Relaxed structures: Ti3RuCu2

One point defect at a time was put into Ti3RuCu2: Ti vacancy (next to 4 Cu and 4 Ru); Ru vacancy. The perfect cell has 24 atoms. Its lattice was held, and the atoms relaxed.

Ti3RuCu2 (P4/mmm), spin-polarized, relaxed in r2SCAN:
{"group": "P4/mmm", "cell": {"a": 3.073, "c": 9.134}, "sites": [["Cu", "2h", 0.5, 0.5, 0.1755], ["Ru", "1d", 0.5, 0.5, 0.5], ["Ti", "1a", 0, 0, 0], ["Ti", "2g", 0, 0, 0.3336]]}

Ti3RuCu2 (P4/mmm), spin-polarized, relaxed in PBEsol:
{"group": "P4/mmm", "cell": {"a": 3.058, "c": 9.011}, "sites": [["Cu", "2h", 0.5, 0.5, 0.1694], ["Ru", "1d", 0.5, 0.5, 0.5], ["Ti", "1a", 0, 0, 0], ["Ti", "2g", 0, 0, 0.3338]]}

A neutral Ti vacancy (next to 4 Cu and 4 Ru) in Ti3RuCu2 (P4/mmm), 24-atom cell, spin-polarized, relaxed in r2SCAN:
{"group": "I4mm", "cell": {"a": 6.146, "c": 18.267}, "sites": [["Cu", "8c", 0.2156, 0.2156, 0.0932], ["Cu", "8c", 0.2281, 0.2281, 0.4112], ["Ru", "8c", 0.2457, 0.2457, 0.7497], ["Ti", "2a", 0, 0, 0.3191], ["Ti", "2a", 0, 0, 0.5093], ["Ti", "2a", 0, 0, 0.6616], ["Ti", "2a", 0, 0, 0.8319], ["Ti", "2a", 0, 0, 0.9917], ["Ti", "4b", 0, 0.5, 0.0015], ["Ti", "4b", 0, 0.5, 0.1682], ["Ti", "4b", 0, 0.5, 0.3317]]}

A neutral Ti vacancy (next to 4 Cu and 4 Ru) in Ti3RuCu2 (P4/mmm), 24-atom cell, spin-polarized, relaxed in PBEsol:
{"group": "I4mm", "cell": {"a": 6.117, "c": 18.021}, "sites": [["Cu", "8c", 0.2138, 0.2138, 0.0907], ["Cu", "8c", 0.2246, 0.2246, 0.4143], ["Ru", "8c", 0.2466, 0.2466, 0.7491], ["Ti", "2a", 0, 0, 0.3193], ["Ti", "2a", 0, 0, 0.5102], ["Ti", "2a", 0, 0, 0.6631], ["Ti", "2a", 0, 0, 0.8309], ["Ti", "2a", 0, 0, 0.9919], ["Ti", "4b", 0, 0.5, 0.0015], ["Ti", "4b", 0, 0.5, 0.1676], ["Ti", "4b", 0, 0.5, 0.3316]]}

A neutral Ru vacancy in Ti3RuCu2 (P4/mmm), 24-atom cell, spin-polarized, relaxed in r2SCAN:
{"group": "I4/mmm", "cell": {"a": 6.146, "c": 18.267}, "sites": [["Cu", "4e", 0, 0, 0.1606], ["Cu", "4e", 0, 0, 0.3352], ["Cu", "8g", 0, 0.5, 0.1624], ["Ru", "2a", 0, 0, 0], ["Ru", "4c", 0, 0.5, 0], ["Ti", "8f", 0.25, 0.25, 0.25], ["Ti", "16m", 0.245, 0.245, 0.4192]]}

A neutral Ru vacancy in Ti3RuCu2 (P4/mmm), 24-atom cell, spin-polarized, relaxed in PBEsol:
{"group": "I4/mmm", "cell": {"a": 6.117, "c": 18.021}, "sites": [["Cu", "4e", 0, 0, 0.163], ["Cu", "4e", 0, 0, 0.331], ["Cu", "8g", 0, 0.5, 0.1653], ["Ru", "2a", 0, 0, 0], ["Ru", "4c", 0, 0.5, 0], ["Ti", "8f", 0.25, 0.25, 0.25], ["Ti", "16m", 0.2449, 0.2449, 0.4198]]}
